Relaxed structures: CuRhO2

In CuRhO2, every Cu atom was replaced by Li, Na or Ag. Each began in the structure of CuRhO2, and the atoms and the lattice relaxed within its symmetry.

CuRhO2 (R-3m), relaxed in PBEsol (VASP):
{"group": "R-3m", "cell": {"a": 3.071, "c": 16.95}, "sites": [["Cu", "3a", 0, 0, 0], ["O", "6c", 0, 0, 0.1078], ["Rh", "3b", 0, 0, 0.5]]}

CuRhO2 (R-3m), relaxed in PBE (SIESTA):
{"group": "R-3m", "cell": {"a": 3.117, "c": 17.249}, "sites": [["Cu", "3a", 0, 0, 0], ["O", "6c", 0, 0, 0.108], ["Rh", "3b", 0, 0, 0.5]]}

LiRhO2 (R-3m), unstable to distortion according to a learned potential, relaxed in PBEsol (VASP):
{"group": "R-3m", "cell": {"a": 3.146, "c": 16.263}, "sites": [["Li", "3a", 0, 0, 0], ["O", "6c", 0, 0, 0.1087], ["Rh", "3b", 0, 0, 0.5]]}

LiRhO2 (R-3m), unstable to distortion according to a learned potential, relaxed in PBE (SIESTA):
{"group": "R-3m", "cell": {"a": 3.185, "c": 16.555}, "sites": [["Li", "3a", 0, 0, 0], ["O", "6c", 0, 0, 0.1081], ["Rh", "3b", 0, 0, 0.5]]}

NaRhO2 (R-3m), unstable to distortion according to a learned potential, relaxed in PBEsol (VASP):
{"group": "R-3m", "cell": {"a": 3.167, "c": 18.274}, "sites": [["Na", "3a", 0, 0, 0], ["O", "6c", 0, 0, 0.116], ["Rh", "3b", 0, 0, 0.5]]}

NaRhO2 (R-3m), unstable to distortion according to a learned potential, relaxed in PBE (SIESTA):
{"group": "R-3m", "cell": {"a": 3.207, "c": 18.586}, "sites": [["Na", "3a", 0, 0, 0], ["O", "6c", 0, 0, 0.1151], ["Rh", "3b", 0, 0, 0.5]]}

AgRhO2 (R-3m), relaxed in PBEsol (VASP):
{"group": "R-3m", "cell": {"a": 3.054, "c": 18.557}, "sites": [["Ag", "3a", 0, 0, 0], ["O", "6c", 0, 0, 0.1127], ["Rh", "3b", 0, 0, 0.5]]}

AgRhO2 (R-3m), relaxed in PBE (SIESTA):
{"group": "R-3m", "cell": {"a": 3.108, "c": 18.989}, "sites": [["Ag", "3a", 0, 0, 0], ["O", "6c", 0, 0, 0.1135], ["Rh", "3b", 0, 0, 0.5]]}

NaRhO2 (R-3m), held on the lattice of CuRhO2, relaxed in PBEsol (VASP):
{"group": "R-3m", "cell": {"a": 3.071, "c": 16.95}, "sites": [["Na", "3a", 0, 0, 0], ["O", "6c", 0, 0, 0.1147], ["Rh", "3b", 0, 0, 0.5]]}

NaRhO2 (R-3m), held on the lattice of CuRhO2, relaxed in PBE (SIESTA):
{"group": "R-3m", "cell": {"a": 3.117, "c": 17.249}, "sites": [["Na", "3a", 0, 0, 0], ["O", "6c", 0, 0, 0.1141], ["Rh", "3b", 0, 0, 0.5]]}
